Relaxed structures from a DFT study of La on W's site in WS2 (P63/mmc)

They can include metastable forms and reference structures, such as a clean host or a free molecule. Learned potentials proposed many of the starting structures, and made any amorphous part.

A periodic cell (LaS36W17, charge -1), relaxed in r2SCAN+rVV10:
54
Lattice="9.5115 0 0 4.7557 8.2372 0 0 0 12.4942" pbc="T T T"
S 1.817 0.789 1.479
S 7.662 0.766 1.457
S 4.742 0.905 1.544
S 9.516 3.919 1.489
S 7.962 6.425 1.525
S 11.074 6.405 1.539
S 3.191 3.678 1.579
S 6.368 3.663 1.582
S 4.766 6.44 1.582
W 3.226 1.815 3.119
W 6.25 1.8 3.12
La 9.475 1.795 3.111
W 4.776 4.592 3.12
W 11.106 4.638 3.121
W 7.932 4.681 3.121
W 6.437 7.271 3.118
W 9.506 7.319 3.121
W 12.601 7.256 3.119
S 4.743 0.904 4.698
S 3.191 3.675 4.661
S 6.367 3.662 4.66
S 9.516 3.912 4.749
S 4.768 6.441 4.657
S 7.96 6.426 4.716
S 11.075 6.404 4.702
S 1.812 0.79 4.754
S 7.668 0.768 4.778
S 3.171 1.83 7.808
S 6.339 1.83 7.809
S 9.511 1.829 7.809
S 4.755 4.576 7.808
S 7.925 4.576 7.809
S 11.097 4.575 7.807
S 6.341 7.322 7.81
S 9.512 7.323 7.809
S 12.681 7.321 7.808
W 1.591 0.92 9.369
W 4.761 0.922 9.368
W 7.93 0.92 9.368
W 3.176 3.666 9.368
W 6.345 3.666 9.368
W 9.517 3.666 9.367
W 4.761 6.411 9.367
W 7.932 6.412 9.368
W 11.103 6.411 9.367
S 3.17 1.831 10.929
S 6.34 1.83 10.928
S 9.51 1.831 10.928
S 4.755 4.576 10.928
S 7.926 4.576 10.926
S 11.096 4.576 10.927
S 6.34 7.321 10.927
S 9.512 7.322 10.927
S 12.681 7.321 10.927

A periodic cell (LaS36W17, charge -1, atomic moments summing to 1.6 μB), relaxed in r2SCAN+rVV10:
54
Lattice="9.5115 0 0 4.7557 8.2372 0 0 0 12.4942" pbc="T T T"
S 1.83 0.78 1.459
S 7.696 0.785 1.461
S 4.766 0.891 1.51
S 9.515 3.946 1.462
S 7.955 6.426 1.534
S 11.078 6.433 1.514
S 3.144 3.649 1.587
S 6.358 3.66 1.588
S 4.76 6.422 1.587
W 3.27 1.771 3.12
W 6.245 1.787 3.121
La 9.513 1.831 3.115
W 4.743 4.567 3.121
W 7.92 4.675 3.121
W 11.093 4.693 3.121
W 6.419 7.267 3.119
W 9.517 7.327 3.121
W 12.6 7.262 3.12
S 4.766 0.889 4.732
S 3.144 3.648 4.654
S 6.358 3.659 4.654
S 4.761 6.422 4.654
S 7.954 6.426 4.707
S 11.079 6.432 4.728
S 1.827 0.781 4.777
S 7.7 0.786 4.777
S 9.515 3.941 4.778
S 3.17 1.83 7.809
S 6.34 1.83 7.808
S 9.511 1.829 7.807
S 4.754 4.576 7.806
S 7.923 4.575 7.809
S 11.096 4.575 7.808
S 6.339 7.321 7.809
S 9.51 7.322 7.809
S 12.681 7.322 7.807
W 1.59 0.92 9.368
W 4.76 0.921 9.368
W 7.931 0.92 9.367
W 3.176 3.666 9.367
W 6.344 3.665 9.368
W 9.516 3.666 9.367
W 4.759 6.409 9.367
W 7.93 6.41 9.367
W 11.102 6.411 9.367
S 3.17 1.83 10.927
S 6.341 1.829 10.927
S 9.51 1.83 10.928
S 4.755 4.575 10.928
S 7.924 4.575 10.925
S 11.097 4.576 10.926
S 6.339 7.32 10.926
S 9.511 7.32 10.925
S 12.681 7.321 10.926

A periodic cell (LaS36W17, charge +1), relaxed in r2SCAN+rVV10:
54
Lattice="9.5115 0 0 4.7557 8.2372 0 0 0 12.4942" pbc="T T T"
S 1.974 0.676 1.427
S 7.584 0.719 1.434
S 9.5 4.114 1.426
S 4.767 0.883 1.555
S 6.344 3.655 1.637
S 4.75 6.408 1.637
S 7.97 6.435 1.589
S 11.073 6.441 1.559
S 3.078 3.61 1.655
La 9.55 1.851 2.736
W 7.912 4.691 3.144
W 6.43 7.25 3.147
W 3.309 1.741 3.202
W 6.235 1.773 3.172
W 4.71 4.545 3.181
W 11.086 4.742 3.196
W 9.523 7.33 3.192
W 12.582 7.259 3.173
S 1.716 0.844 4.702
S 7.84 0.866 4.685
S 3.11 3.63 4.724
S 6.361 3.659 4.691
S 9.515 3.813 4.701
S 4.762 6.423 4.694
S 4.788 0.887 4.825
S 7.945 6.418 4.776
S 11.085 6.449 4.82
S 3.166 1.825 7.801
S 6.343 1.826 7.801
S 9.511 1.829 7.806
S 4.753 4.574 7.796
S 7.927 4.572 7.8
S 11.093 4.574 7.8
S 6.34 7.327 7.802
S 9.512 7.323 7.801
S 12.68 7.326 7.8
W 1.588 0.921 9.364
W 4.76 0.92 9.357
W 7.93 0.919 9.362
W 3.175 3.664 9.353
W 6.343 3.664 9.353
W 9.515 3.667 9.36
W 4.759 6.41 9.351
W 7.931 6.411 9.353
W 11.1 6.412 9.354
S 3.173 1.834 10.915
S 6.336 1.833 10.915
S 9.509 1.833 10.926
S 4.754 4.575 10.913
S 7.919 4.58 10.911
S 11.099 4.58 10.912
S 6.337 7.315 10.912
S 9.511 7.321 10.915
S 12.682 7.317 10.913

A periodic cell (LaS36W17, atomic moments summing to 0.8 μB), relaxed in r2SCAN+rVV10:
54
Lattice="9.5115 0 0 4.7557 8.2372 0 0 0 12.4942" pbc="T T T"
S 1.826 0.771 1.469
S 7.692 0.784 1.47
S 4.757 0.894 1.517
S 9.504 3.942 1.473
S 7.962 6.429 1.515
S 11.076 6.424 1.52
S 3.15 3.652 1.585
S 6.365 3.657 1.587
S 4.761 6.431 1.587
W 3.264 1.774 3.121
W 6.242 1.784 3.12
La 9.52 1.832 3.114
W 4.756 4.575 3.12
W 7.917 4.704 3.12
W 11.092 4.686 3.121
W 6.445 7.249 3.12
W 9.511 7.324 3.121
W 12.594 7.263 3.121
S 4.758 0.893 4.725
S 3.15 3.652 4.655
S 6.364 3.657 4.654
S 4.762 6.432 4.654
S 7.961 6.429 4.726
S 11.076 6.423 4.721
S 1.821 0.773 4.767
S 7.696 0.786 4.767
S 9.504 3.938 4.765
S 3.17 1.829 7.81
S 6.34 1.83 7.809
S 9.511 1.829 7.806
S 4.755 4.575 7.807
S 7.923 4.575 7.81
S 11.097 4.575 7.808
S 6.34 7.321 7.811
S 9.512 7.322 7.809
S 12.681 7.32 7.809
W 1.589 0.92 9.369
W 4.76 0.92 9.368
W 7.93 0.919 9.368
W 3.175 3.665 9.368
W 6.343 3.665 9.368
W 9.515 3.665 9.366
W 4.759 6.409 9.367
W 7.93 6.411 9.367
W 11.101 6.41 9.367
S 3.17 1.831 10.927
S 6.339 1.831 10.926
S 9.51 1.831 10.929
S 4.755 4.575 10.928
S 7.925 4.576 10.924
S 11.096 4.576 10.925
S 6.339 7.32 10.925
S 9.512 7.322 10.926
S 12.681 7.321 10.926

A periodic cell (LaS36W17, atomic moments summing to 2.5 μB), relaxed in r2SCAN+rVV10:
54
Lattice="9.5115 0 0 4.7557 8.2372 0 0 0 12.4942" pbc="T T T"
S 1.828 0.783 1.459
S 7.688 0.779 1.457
S 4.763 0.892 1.514
S 9.517 3.939 1.463
S 7.961 6.425 1.536
S 11.074 6.426 1.516
S 3.158 3.654 1.585
S 6.362 3.655 1.586
S 4.76 6.43 1.583
W 3.262 1.78 3.122
W 6.239 1.784 3.125
La 9.502 1.822 3.114
W 4.753 4.575 3.121
W 7.922 4.673 3.124
W 11.098 4.679 3.12
W 6.423 7.269 3.117
W 9.516 7.327 3.121
W 12.591 7.259 3.116
S 4.76 0.891 4.73
S 3.157 3.657 4.657
S 6.361 3.656 4.658
S 4.759 6.432 4.654
S 7.956 6.431 4.706
S 11.078 6.429 4.723
S 1.824 0.787 4.777
S 7.691 0.784 4.78
S 9.516 3.934 4.776
S 3.171 1.829 7.811
S 6.339 1.828 7.811
S 9.511 1.829 7.809
S 4.755 4.574 7.809
S 7.925 4.575 7.81
S 11.096 4.574 7.809
S 6.34 7.321 7.812
S 9.509 7.322 7.812
S 12.682 7.322 7.81
W 1.591 0.92 9.368
W 4.761 0.921 9.369
W 7.932 0.921 9.367
W 3.176 3.666 9.367
W 6.345 3.666 9.367
W 9.517 3.666 9.367
W 4.76 6.411 9.367
W 7.93 6.411 9.367
W 11.102 6.411 9.366
S 3.169 1.831 10.926
S 6.341 1.831 10.925
S 9.51 1.831 10.926
S 4.754 4.577 10.926
S 7.924 4.576 10.923
S 11.096 4.577 10.923
S 6.339 7.321 10.925
S 9.51 7.32 10.923
S 12.68 7.322 10.923

A periodic cell (LaS36W17, charge -2, atomic moments summing to 0.8 μB), relaxed in r2SCAN+rVV10:
54
Lattice="9.5115 0 0 4.7557 8.2372 0 0 0 12.4942" pbc="T T T"
S 7.679 0.778 1.446
S 1.813 0.794 1.459
S 4.748 0.905 1.537
S 9.515 3.913 1.466
S 7.956 6.423 1.534
S 11.077 6.409 1.537
S 3.185 3.674 1.581
S 6.36 3.665 1.581
S 4.765 6.434 1.582
W 3.23 1.809 3.12
W 6.255 1.801 3.12
La 9.486 1.804 3.115
W 4.77 4.59 3.12
W 11.103 4.639 3.12
W 7.927 4.666 3.12
W 6.423 7.275 3.12
W 9.508 7.321 3.121
W 12.607 7.263 3.12
S 4.748 0.904 4.705
S 3.186 3.673 4.66
S 6.36 3.664 4.66
S 4.766 6.434 4.659
S 7.955 6.423 4.708
S 11.079 6.407 4.704
S 1.81 0.794 4.778
S 7.683 0.778 4.792
S 9.515 3.908 4.773
S 3.171 1.831 7.807
S 6.34 1.831 7.806
S 9.511 1.83 7.805
S 4.755 4.577 7.804
S 7.924 4.576 7.807
S 11.097 4.576 7.805
S 6.34 7.322 7.808
S 9.511 7.323 7.807
S 12.681 7.323 7.805
W 1.591 0.92 9.368
W 4.761 0.921 9.368
W 7.931 0.92 9.367
W 3.177 3.666 9.367
W 6.344 3.666 9.367
W 9.517 3.666 9.367
W 4.76 6.41 9.367
W 7.93 6.411 9.367
W 11.103 6.411 9.367
S 3.17 1.831 10.93
S 6.341 1.83 10.93
S 9.511 1.83 10.929
S 4.756 4.576 10.931
S 7.925 4.575 10.927
S 11.097 4.576 10.928
S 6.34 7.321 10.928
S 9.512 7.321 10.928
S 12.682 7.321 10.928

A periodic cell (LaS36W17, charge -3), relaxed in r2SCAN+rVV10:
54
Lattice="9.5115 0 0 4.7557 8.2372 0 0 0 12.4942" pbc="T T T"
S 1.808 0.801 1.443
S 7.703 0.792 1.436
S 9.52 3.911 1.443
S 4.759 0.902 1.529
S 7.943 6.419 1.549
S 11.084 6.421 1.533
S 3.173 3.666 1.585
S 6.35 3.667 1.578
S 4.763 6.42 1.582
W 3.237 1.792 3.121
W 6.262 1.803 3.119
La 9.496 1.818 3.118
W 4.762 4.583 3.12
W 7.926 4.642 3.118
W 11.093 4.651 3.119
W 6.398 7.286 3.122
W 9.512 7.324 3.12
W 12.618 7.27 3.122
S 4.761 0.901 4.712
S 3.173 3.665 4.654
S 6.352 3.666 4.658
S 4.763 6.418 4.662
S 7.943 6.417 4.691
S 11.084 6.419 4.707
S 1.805 0.801 4.797
S 7.707 0.791 4.802
S 9.52 3.908 4.793
S 3.171 1.83 7.805
S 6.34 1.83 7.805
S 9.511 1.831 7.804
S 4.755 4.577 7.8
S 7.923 4.575 7.805
S 11.097 4.577 7.803
S 6.338 7.322 7.806
S 9.509 7.322 7.805
S 12.681 7.324 7.803
W 1.591 0.92 9.368
W 4.761 0.921 9.368
W 7.931 0.92 9.368
W 3.177 3.666 9.368
W 6.342 3.664 9.367
W 9.517 3.666 9.368
W 4.758 6.409 9.368
W 7.929 6.41 9.368
W 11.103 6.411 9.367
S 3.171 1.83 10.932
S 6.343 1.828 10.933
S 9.511 1.83 10.931
S 4.756 4.575 10.935
S 7.924 4.574 10.929
S 11.097 4.576 10.93
S 6.339 7.32 10.93
S 9.511 7.32 10.93
S 12.682 7.322 10.93

A periodic cell (LaS76W37, charge +1), relaxed in r2SCAN+rVV10:
114
Lattice="-11.0967 -8.2372 0 -12.6819 5.4914 0 -6.341 0 -12.4942" pbc="T T T"
S -17.464 -4.067 -11.053
S -28.099 -2.105 -11.056
S -8.278 0.712 -11.057
S -23.719 -4.596 -10.886
S -20.58 -4.563 -10.893
S -25.205 -1.887 -10.902
S -12.72 -1.87 -10.889
S -9.619 -1.916 -10.907
S -22.153 -1.816 -10.876
S -15.827 -1.669 -10.897
S -19.062 -1.644 -10.899
S -23.812 0.891 -10.883
S -14.25 0.913 -10.876
S -11.214 0.872 -10.906
S -20.631 0.964 -10.886
S -17.437 0.975 -10.878
S -15.712 3.549 -10.905
S -19.008 3.689 -10.897
S -14.343 -4.619 -10.848
La -17.361 -6.367 -9.748
W -19.048 -3.468 -9.37
W -8.037 -0.987 -9.376
W -9.623 1.773 -9.373
W -17.285 4.457 -9.373
W -14.079 -6.52 -9.33
W -25.281 -3.701 -9.313
W -22.15 -3.663 -9.324
W -12.721 -3.694 -9.319
W -15.862 -3.449 -9.33
W -23.729 -0.921 -9.307
W -14.244 -0.89 -9.302
W -11.156 -0.949 -9.325
W -20.617 -0.837 -9.308
W -17.443 -0.827 -9.312
W -22.239 1.808 -9.315
W -15.814 1.815 -9.3
W -12.69 1.824 -9.308
W -19.036 1.88 -9.327
S -8.052 0.84 -7.868
S -15.66 -7.427 -7.827
S -20.546 -4.589 -7.821
S -14.339 -4.619 -7.813
S -17.441 -4.362 -7.83
S -9.57 -1.867 -7.764
S -11.141 0.884 -7.758
S -19.012 3.731 -7.822
S -11.128 -4.586 -7.743
S -25.248 -1.88 -7.731
S -12.698 -1.873 -7.741
S -22.152 -1.833 -7.746
S -19.038 -1.72 -7.747
S -15.845 -1.711 -7.73
S -14.245 0.917 -7.725
S -20.619 0.977 -7.744
S -17.457 0.979 -7.745
S -15.768 3.614 -7.736
S -12.612 3.65 -7.742
S -17.437 -6.404 -4.685
S -14.263 -6.408 -4.675
S -11.096 -6.405 -4.659
S -22.191 -3.655 -4.67
S -19.023 -3.656 -4.679
S -15.852 -3.656 -4.68
S -12.682 -3.662 -4.67
S -9.514 -3.66 -4.669
S -20.611 -0.912 -4.669
S -17.436 -0.912 -4.673
S -14.267 -0.914 -4.672
S -11.096 -0.913 -4.674
S -7.927 -0.914 -4.679
S -4.754 -0.913 -4.679
S -19.022 1.834 -4.675
S -15.852 1.832 -4.672
S -12.682 1.832 -4.672
S -9.513 1.833 -4.68
S -14.267 4.582 -4.669
W -12.684 -7.32 -3.105
W -20.606 -4.575 -3.118
W -17.438 -4.573 -3.122
W -14.27 -4.575 -3.118
W -11.097 -4.573 -3.105
W -7.924 -4.571 -3.114
W -22.191 -1.828 -3.104
W -19.021 -1.828 -3.116
W -15.852 -1.83 -3.115
W -12.683 -1.828 -3.115
W -9.51 -1.826 -3.115
W -6.34 -1.827 -3.118
W -17.438 0.919 -3.115
W -14.267 0.916 -3.114
W -11.096 0.918 -3.115
W -7.925 0.919 -3.123
W -4.757 0.917 -3.121
W -15.853 3.663 -3.115
W -12.681 3.662 -3.115
S -14.277 -6.403 -1.556
S -22.19 -3.668 -1.556
S -19.021 -3.66 -1.558
S -15.856 -3.661 -1.557
S -12.691 -3.656 -1.556
S -9.506 -3.654 -1.554
S -6.34 -3.656 -1.555
S -20.6 -0.909 -1.554
S -17.436 -0.913 -1.556
S -14.269 -0.914 -1.554
S -11.097 -0.913 -1.555
S -7.923 -0.909 -1.559
S -4.758 -0.912 -1.557
S -15.854 1.832 -1.555
S -12.681 1.832 -1.555
S -9.508 1.83 -1.56
S -6.343 1.834 -1.563
S -14.268 4.571 -1.554
S -11.097 -6.405 -1.54

A periodic cell (LaS76W37, atomic moments summing to 0.8 μB), relaxed in r2SCAN+rVV10:
114
Lattice="-11.0967 -8.2372 0 -12.6819 5.4914 0 -6.341 0 -12.4942" pbc="T T T"
S -17.456 -4.252 -10.998
S -28.234 -2.01 -11.008
S -8.212 0.759 -10.996
S -15.758 3.582 -10.951
S -23.733 -4.597 -10.94
S -20.584 -4.591 -10.906
S -14.32 -4.611 -10.897
S -25.245 -1.882 -10.949
S -12.726 -1.873 -10.943
S -9.614 -1.906 -10.946
S -22.16 -1.835 -10.936
S -19.055 -1.706 -10.939
S -15.85 -1.719 -10.946
S -23.812 0.886 -10.937
S -14.276 0.907 -10.946
S -11.209 0.871 -10.943
S -20.629 0.956 -10.939
S -17.459 0.965 -10.94
S -19.03 3.711 -10.902
W -14.106 -6.496 -9.37
La -17.413 -6.42 -9.377
W -25.298 -3.702 -9.37
W -22.158 -3.669 -9.37
W -12.72 -3.695 -9.37
W -19.048 -3.5 -9.37
W -15.863 -3.498 -9.369
W -11.17 -0.958 -9.371
W -8.073 -0.998 -9.373
W -23.732 -0.934 -9.369
W -20.624 -0.852 -9.37
W -14.266 -0.894 -9.37
W -17.449 -0.839 -9.369
W -22.244 1.8 -9.37
W -15.835 1.806 -9.37
W -12.72 1.815 -9.37
W -9.657 1.766 -9.372
W -19.042 1.874 -9.37
W -17.291 4.468 -9.371
S -20.583 -4.592 -7.836
S -14.319 -4.611 -7.843
S -11.129 -4.604 -7.803
S -25.246 -1.882 -7.791
S -12.724 -1.872 -7.798
S -9.612 -1.904 -7.797
S -22.16 -1.836 -7.803
S -19.055 -1.708 -7.801
S -15.849 -1.72 -7.792
S -8.208 0.761 -7.751
S -14.276 0.908 -7.793
S -11.207 0.87 -7.799
S -20.629 0.957 -7.801
S -17.459 0.966 -7.8
S -15.759 3.583 -7.789
S -12.636 3.64 -7.8
S -19.031 3.712 -7.84
S -15.557 -7.5 -7.736
S -17.456 -4.258 -7.746
S -17.437 -6.406 -4.696
S -14.26 -6.406 -4.685
S -11.095 -6.406 -4.675
S -22.193 -3.657 -4.682
S -19.026 -3.657 -4.688
S -15.848 -3.659 -4.689
S -12.679 -3.662 -4.681
S -9.513 -3.662 -4.68
S -20.611 -0.914 -4.68
S -17.438 -0.915 -4.686
S -14.265 -0.914 -4.684
S -11.096 -0.915 -4.683
S -7.926 -0.918 -4.688
S -4.754 -0.919 -4.687
S -19.024 1.832 -4.685
S -15.852 1.83 -4.683
S -12.682 1.833 -4.683
S -9.515 1.833 -4.688
S -14.266 4.578 -4.682
W -12.682 -7.322 -3.117
W -20.608 -4.575 -3.125
W -17.437 -4.575 -3.132
W -14.267 -4.576 -3.124
W -11.096 -4.575 -3.115
W -7.925 -4.575 -3.122
W -22.192 -1.83 -3.115
W -19.022 -1.829 -3.125
W -15.852 -1.831 -3.126
W -12.682 -1.83 -3.123
W -9.511 -1.83 -3.123
W -6.341 -1.831 -3.125
W -17.438 0.915 -3.125
W -14.267 0.915 -3.123
W -11.098 0.916 -3.123
W -7.926 0.916 -3.133
W -4.755 0.915 -3.131
W -15.852 3.661 -3.123
W -12.682 3.662 -3.122
S -14.272 -6.406 -1.564
S -11.097 -6.406 -1.552
S -22.191 -3.665 -1.56
S -19.02 -3.662 -1.567
S -15.853 -3.662 -1.566
S -12.686 -3.658 -1.56
S -9.508 -3.658 -1.559
S -6.34 -3.66 -1.563
S -20.603 -0.913 -1.56
S -17.436 -0.915 -1.565
S -14.269 -0.915 -1.564
S -11.096 -0.914 -1.562
S -7.925 -0.911 -1.567
S -4.755 -0.912 -1.566
S -15.853 1.83 -1.563
S -12.682 1.832 -1.562
S -9.508 1.83 -1.568
S -6.341 1.831 -1.573
S -14.268 4.574 -1.56

A periodic cell (LaS76W37, charge -1, atomic moments summing to 1.6 μB), relaxed in r2SCAN+rVV10:
114
Lattice="-11.0967 -8.2372 0 -12.6819 5.4914 0 -6.341 0 -12.4942" pbc="T T T"
S -17.455 -4.253 -11.012
S -28.24 -2.013 -11.019
S -25.25 -1.886 -10.951
S -15.851 -1.724 -10.952
S -8.189 0.763 -11.004
S -23.737 -4.601 -10.94
S -20.589 -4.589 -10.911
S -14.324 -4.615 -10.896
S -12.722 -1.872 -10.94
S -9.603 -1.902 -10.942
S -22.16 -1.837 -10.937
S -19.051 -1.721 -10.944
S -23.814 0.884 -10.937
S -14.267 0.904 -10.946
S -11.188 0.87 -10.944
S -20.63 0.951 -10.94
S -17.456 0.958 -10.939
S -15.765 3.583 -10.949
S -19.03 3.696 -10.904
W -14.109 -6.501 -9.37
La -17.407 -6.405 -9.375
W -25.301 -3.704 -9.37
W -22.167 -3.672 -9.37
W -12.718 -3.694 -9.37
W -19.062 -3.515 -9.371
W -15.863 -3.496 -9.37
W -11.162 -0.959 -9.37
W -8.053 -0.995 -9.371
W -23.736 -0.941 -9.37
W -20.618 -0.858 -9.37
W -14.269 -0.899 -9.37
W -17.449 -0.847 -9.37
W -22.243 1.796 -9.37
W -15.832 1.802 -9.37
W -12.708 1.81 -9.37
W -9.637 1.779 -9.371
W -19.044 1.861 -9.37
W -17.311 4.468 -9.371
S -20.589 -4.589 -7.831
S -14.324 -4.615 -7.844
S -11.131 -4.607 -7.803
S -25.25 -1.886 -7.789
S -12.722 -1.872 -7.799
S -9.602 -1.901 -7.799
S -22.16 -1.837 -7.804
S -19.051 -1.722 -7.796
S -15.851 -1.724 -7.788
S -14.268 0.904 -7.794
S -11.186 0.87 -7.797
S -20.63 0.951 -7.8
S -17.457 0.958 -7.801
S -15.766 3.584 -7.791
S -12.64 3.636 -7.8
S -19.03 3.696 -7.838
S -15.562 -7.502 -7.724
S -17.455 -4.256 -7.731
S -8.186 0.765 -7.74
S -17.437 -6.406 -4.695
S -14.261 -6.405 -4.684
S -11.095 -6.405 -4.676
S -22.193 -3.657 -4.683
S -19.027 -3.658 -4.687
S -15.849 -3.659 -4.688
S -12.68 -3.662 -4.683
S -9.514 -3.662 -4.681
S -20.611 -0.914 -4.681
S -17.438 -0.914 -4.685
S -14.266 -0.914 -4.684
S -11.097 -0.915 -4.685
S -7.926 -0.919 -4.687
S -4.755 -0.918 -4.685
S -19.024 1.832 -4.685
S -15.853 1.831 -4.683
S -12.683 1.832 -4.684
S -9.515 1.833 -4.688
S -14.267 4.579 -4.682
W -12.682 -7.321 -3.117
W -20.609 -4.575 -3.124
W -17.437 -4.574 -3.131
W -14.267 -4.575 -3.123
W -11.097 -4.575 -3.116
W -7.926 -4.575 -3.122
W -22.193 -1.83 -3.116
W -19.023 -1.83 -3.123
W -15.852 -1.83 -3.125
W -12.682 -1.83 -3.123
W -9.511 -1.83 -3.123
W -6.341 -1.83 -3.123
W -17.439 0.916 -3.123
W -14.267 0.916 -3.123
W -11.097 0.916 -3.124
W -7.926 0.916 -3.131
W -4.755 0.916 -3.129
W -15.852 3.661 -3.122
W -12.682 3.662 -3.123
S -14.272 -6.405 -1.562
S -11.097 -6.406 -1.551
S -22.193 -3.665 -1.56
S -19.021 -3.662 -1.564
S -15.854 -3.661 -1.564
S -12.686 -3.658 -1.559
S -9.509 -3.658 -1.559
S -6.342 -3.66 -1.56
S -20.604 -0.913 -1.559
S -17.436 -0.915 -1.563
S -14.268 -0.914 -1.563
S -11.097 -0.913 -1.562
S -7.926 -0.911 -1.565
S -4.756 -0.912 -1.563
S -15.853 1.831 -1.562
S -12.682 1.832 -1.561
S -9.51 1.829 -1.566
S -6.342 1.832 -1.571
S -14.267 4.574 -1.559

A periodic cell (LaS76W37, atomic moments summing to 0.9 μB), relaxed in r2SCAN+rVV10:
114
Lattice="-11.0967 -8.2372 0 -12.6819 5.4914 0 -6.341 0 -12.4942" pbc="T T T"
S -17.457 -4.257 -10.995
S -28.229 -2.009 -11.005
S -25.24 -1.882 -10.95
S -8.212 0.761 -10.995
S -15.756 3.582 -10.952
S -23.733 -4.596 -10.941
S -20.585 -4.59 -10.907
S -14.319 -4.613 -10.898
S -12.729 -1.872 -10.942
S -9.617 -1.906 -10.947
S -22.156 -1.834 -10.939
S -19.053 -1.708 -10.942
S -15.852 -1.72 -10.949
S -23.813 0.885 -10.938
S -14.275 0.906 -10.947
S -11.208 0.869 -10.944
S -20.629 0.959 -10.941
S -17.461 0.965 -10.941
S -19.029 3.715 -10.899
W -14.099 -6.494 -9.37
La -17.415 -6.424 -9.377
W -25.297 -3.701 -9.37
W -22.161 -3.669 -9.371
W -12.719 -3.693 -9.37
W -19.05 -3.505 -9.371
W -15.863 -3.499 -9.37
W -11.173 -0.96 -9.371
W -8.08 -0.998 -9.372
W -23.728 -0.938 -9.37
W -20.622 -0.851 -9.37
W -14.271 -0.896 -9.37
W -17.45 -0.838 -9.37
W -22.245 1.799 -9.371
W -15.838 1.805 -9.37
W -12.72 1.816 -9.37
W -9.658 1.769 -9.372
W -19.044 1.872 -9.371
W -17.29 4.472 -9.371
S -20.585 -4.59 -7.835
S -14.319 -4.613 -7.842
S -11.131 -4.606 -7.802
S -25.241 -1.882 -7.79
S -12.728 -1.872 -7.798
S -9.616 -1.905 -7.795
S -22.156 -1.834 -7.802
S -19.053 -1.709 -7.799
S -15.852 -1.721 -7.79
S -8.208 0.763 -7.751
S -14.275 0.907 -7.793
S -11.206 0.869 -7.797
S -20.629 0.959 -7.8
S -17.461 0.966 -7.799
S -15.757 3.583 -7.788
S -12.636 3.641 -7.799
S -19.03 3.716 -7.843
S -15.552 -7.498 -7.739
S -17.457 -4.262 -7.749
S -17.436 -6.406 -4.696
S -14.26 -6.406 -4.684
S -11.094 -6.406 -4.674
S -22.193 -3.658 -4.682
S -19.025 -3.657 -4.688
S -15.849 -3.658 -4.688
S -12.68 -3.662 -4.682
S -9.514 -3.663 -4.68
S -20.61 -0.914 -4.681
S -17.438 -0.914 -4.686
S -14.265 -0.914 -4.684
S -11.097 -0.915 -4.684
S -7.927 -0.919 -4.687
S -4.754 -0.919 -4.687
S -19.024 1.831 -4.685
S -15.852 1.83 -4.683
S -12.682 1.833 -4.683
S -9.515 1.832 -4.688
S -14.266 4.579 -4.681
W -12.681 -7.322 -3.117
W -20.607 -4.576 -3.125
W -17.437 -4.575 -3.132
W -14.267 -4.575 -3.124
W -11.097 -4.575 -3.115
W -7.926 -4.575 -3.121
W -22.191 -1.83 -3.116
W -19.022 -1.83 -3.124
W -15.852 -1.83 -3.126
W -12.682 -1.83 -3.123
W -9.512 -1.83 -3.123
W -6.34 -1.83 -3.125
W -17.438 0.916 -3.124
W -14.267 0.916 -3.123
W -11.097 0.916 -3.124
W -7.926 0.916 -3.132
W -4.754 0.915 -3.13
W -15.852 3.661 -3.123
W -12.681 3.662 -3.122
S -14.272 -6.405 -1.563
S -11.096 -6.406 -1.552
S -22.19 -3.665 -1.56
S -19.02 -3.662 -1.566
S -15.853 -3.661 -1.566
S -12.686 -3.658 -1.56
S -9.509 -3.657 -1.559
S -6.341 -3.66 -1.562
S -20.603 -0.914 -1.56
S -17.436 -0.915 -1.565
S -14.268 -0.915 -1.564
S -11.097 -0.914 -1.562
S -7.925 -0.911 -1.567
S -4.756 -0.912 -1.566
S -15.853 1.83 -1.563
S -12.682 1.832 -1.562
S -9.509 1.829 -1.567
S -6.341 1.832 -1.573
S -14.268 4.574 -1.56
